Relaxed structures: Zn2TeSe

Biaxial strain was applied to Zn2TeSe in the (001) plane. Positive strain is tensile. Indices refer to the conventional cell of the ordered crystal (Cm). On the tetragonal axes of the simpler crystal in which Se and Te aren't told apart, (001) is of the type {110}. The atoms and the rest of the lattice relaxed, so that the only stress is the imposed one.

Zn2TeSe (Cm), relaxed in r2SCAN:
{"group": "Cm", "cell": {"a": 14.609, "b": 4.161, "c": 10.62, "beta": 132.03}, "sites": [["Se", "2a", 0.1037, 0, 0.8404], ["Se", "2a", 0.2059, 0.5, 0.6063], ["Te", "2a", 0.2973, 0, 0.4023], ["Te", "2a", 0.4015, 0.5, 0.1465], ["Zn", "2a", 0.1291, 0, 0.434], ["Zn", "2a", 0.1782, 0.5, 0.8066], ["Zn", "2a", 0.3024, 0, 0.162], ["Zn", "2a", 0.3821, 0.5, 0.6018]]}

Zn2TeSe (Cm), +0.8% biaxial strain in the (001) plane, relaxed in PBEsol (doubtful):
{"group": "Cm", "cell": {"a": 15.12, "b": 4.17, "c": 10.718, "beta": 134.72}, "sites": [["Se", "2a", 0.2787, 0, 0.382], ["Se", "2a", 0.3926, 0.5, 0.1763], ["Te", "2a", 0.1045, 0, 0.8347], ["Te", "2a", 0.22, 0.5, 0.6113], ["Zn", "2a", 0.1176, 0, 0.4068], ["Zn", "2a", 0.2105, 0.5, 0.8431], ["Zn", "2a", 0.3084, 0, 0.1885], ["Zn", "2a", 0.3678, 0.5, 0.5572]]}

Zn2TeSe (Cm), +0.8% biaxial strain in the (001) plane, relaxed in r2SCAN:
{"group": "Cm", "cell": {"a": 14.554, "b": 4.193, "c": 10.589, "beta": 131.89}, "sites": [["Se", "2a", 0.2958, 0, 0.3958], ["Se", "2a", 0.3961, 0.5, 0.1593], ["Te", "2a", 0.0988, 0, 0.8538], ["Te", "2a", 0.2008, 0.5, 0.5954], ["Zn", "2a", 0.1181, 0, 0.3977], ["Zn", "2a", 0.1972, 0.5, 0.8381], ["Zn", "2a", 0.3224, 0, 0.1934], ["Zn", "2a", 0.3709, 0.5, 0.5664]]}

Zn2TeSe (Cm), +1.6% biaxial strain in the (001) plane, relaxed in PBEsol (doubtful):
{"group": "Cm", "cell": {"a": 15.077, "b": 4.203, "c": 10.717, "beta": 134.68}, "sites": [["Se", "2a", 0.2117, 0.5, 0.6039], ["Se", "2a", 0.3961, 0.5, 0.1723], ["Te", "2a", 0.1093, 0, 0.8321], ["Te", "2a", 0.2752, 0, 0.3806], ["Zn", "2a", 0.1189, 0, 0.4253], ["Zn", "2a", 0.2089, 0.5, 0.827], ["Zn", "2a", 0.3118, 0, 0.1784], ["Zn", "2a", 0.368, 0.5, 0.5804]]}

Zn2TeSe (Cm), +1.6% biaxial strain in the (001) plane, relaxed in r2SCAN:
{"group": "Cm", "cell": {"a": 14.668, "b": 4.226, "c": 10.626, "beta": 132.48}, "sites": [["Se", "2a", 0.293, 0, 0.394], ["Se", "2a", 0.395, 0.5, 0.1638], ["Te", "2a", 0.1006, 0, 0.8489], ["Te", "2a", 0.2038, 0.5, 0.5975], ["Zn", "2a", 0.1182, 0, 0.4], ["Zn", "2a", 0.2005, 0.5, 0.8397], ["Zn", "2a", 0.3191, 0, 0.1922], ["Zn", "2a", 0.3698, 0.5, 0.564]]}

Zn2TeSe (Cm), +2.4% biaxial strain in the (001) plane, relaxed in PBEsol (doubtful):
{"group": "Cm", "cell": {"a": 14.91, "b": 4.236, "c": 10.687, "beta": 134.06}, "sites": [["Se", "2a", 0.2069, 0.5, 0.5989], ["Se", "2a", 0.3957, 0.5, 0.1691], ["Te", "2a", 0.1098, 0, 0.8358], ["Te", "2a", 0.281, 0, 0.387], ["Zn", "2a", 0.118, 0, 0.4222], ["Zn", "2a", 0.2069, 0.5, 0.8256], ["Zn", "2a", 0.3132, 0, 0.1785], ["Zn", "2a", 0.3685, 0.5, 0.583]]}

Zn2TeSe (Cm), +2.4% biaxial strain in the (001) plane, relaxed in r2SCAN:
{"group": "Cm", "cell": {"a": 14.783, "b": 4.259, "c": 10.653, "beta": 133.08}, "sites": [["Se", "2a", 0.2902, 0, 0.3921], ["Se", "2a", 0.3941, 0.5, 0.1682], ["Te", "2a", 0.1022, 0, 0.844], ["Te", "2a", 0.2069, 0.5, 0.5996], ["Zn", "2a", 0.1185, 0, 0.4023], ["Zn", "2a", 0.2036, 0.5, 0.8413], ["Zn", "2a", 0.3159, 0, 0.1908], ["Zn", "2a", 0.3687, 0.5, 0.5615]]}

Zn2TeSe (Cm), +2.4% biaxial strain in the (001) plane, other dimensions held, relaxed in PBEsol (doubtful):
{"group": "Cm", "cell": {"a": 15.36, "b": 4.236, "c": 10.841, "beta": 134.83}, "sites": [["Se", "2a", 0.109, 0, 0.8226], ["Se", "2a", 0.2194, 0.5, 0.6146], ["Te", "2a", 0.2811, 0, 0.3921], ["Te", "2a", 0.3933, 0.5, 0.1674], ["Zn", "2a", 0.1315, 0, 0.4413], ["Zn", "2a", 0.1931, 0.5, 0.8117], ["Zn", "2a", 0.2885, 0, 0.157], ["Zn", "2a", 0.384, 0.5, 0.5934]]}

Zn2TeSe (Cm), +2.4% biaxial strain in the (001) plane, other dimensions held, relaxed in r2SCAN:
{"group": "Cm", "cell": {"a": 14.786, "b": 4.259, "c": 10.676, "beta": 132.03}, "sites": [["Se", "2a", 0.294, 0, 0.3962], ["Se", "2a", 0.3943, 0.5, 0.1644], ["Te", "2a", 0.1018, 0, 0.8477], ["Te", "2a", 0.2032, 0.5, 0.5952], ["Zn", "2a", 0.1166, 0, 0.3993], ["Zn", "2a", 0.201, 0.5, 0.8395], ["Zn", "2a", 0.3183, 0, 0.1923], ["Zn", "2a", 0.3709, 0.5, 0.5654]]}
